Relaxed structures: SnC3Si

Hydrostatic pressure was applied to SnC3Si. The atoms and the lattice relaxed at each pressure.

SnC3Si (R3m), at 4 GPa, relaxed in LDA (VASP):
{"group": "R3m", "cell": {"a": 3.166, "c": 38.962}, "sites": [["C", "3a", 0, 0, 0.1437], ["C", "3a", 0, 0, 0.3617], ["C", "3a", 0, 0, 0.5392], ["C", "3a", 0, 0, 0.758], ["C", "3a", 0, 0, 0.7967], ["C", "3a", 0, 0, 0.9513], ["Si", "3a", 0, 0, 0.1912], ["Si", "3a", 0, 0, 0.4084], ["Sn", "3a", 0, 0, 0.0051], ["Sn", "3a", 0, 0, 0.5946]]}

SnC3Si (R3m), at 8 GPa, relaxed in LDA (VASP):
{"group": "R3m", "cell": {"a": 3.144, "c": 38.774}, "sites": [["C", "3a", 0, 0, 0.1437], ["C", "3a", 0, 0, 0.3618], ["C", "3a", 0, 0, 0.5392], ["C", "3a", 0, 0, 0.7581], ["C", "3a", 0, 0, 0.7968], ["C", "3a", 0, 0, 0.9513], ["Si", "3a", 0, 0, 0.1912], ["Si", "3a", 0, 0, 0.4084], ["Sn", "3a", 0, 0, 0.005], ["Sn", "3a", 0, 0, 0.5945]]}

SnC3Si (R3m), at 12 GPa, relaxed in LDA (VASP):
{"group": "R3m", "cell": {"a": 3.123, "c": 38.602}, "sites": [["C", "3a", 0, 0, 0.0486], ["C", "3a", 0, 0, 0.2031], ["C", "3a", 0, 0, 0.2419], ["C", "3a", 0, 0, 0.4608], ["C", "3a", 0, 0, 0.6381], ["C", "3a", 0, 0, 0.8563], ["Si", "3a", 0, 0, 0.5915], ["Si", "3a", 0, 0, 0.8089], ["Sn", "3a", 0, 0, 0.4057], ["Sn", "3a", 0, 0, 0.9951]]}
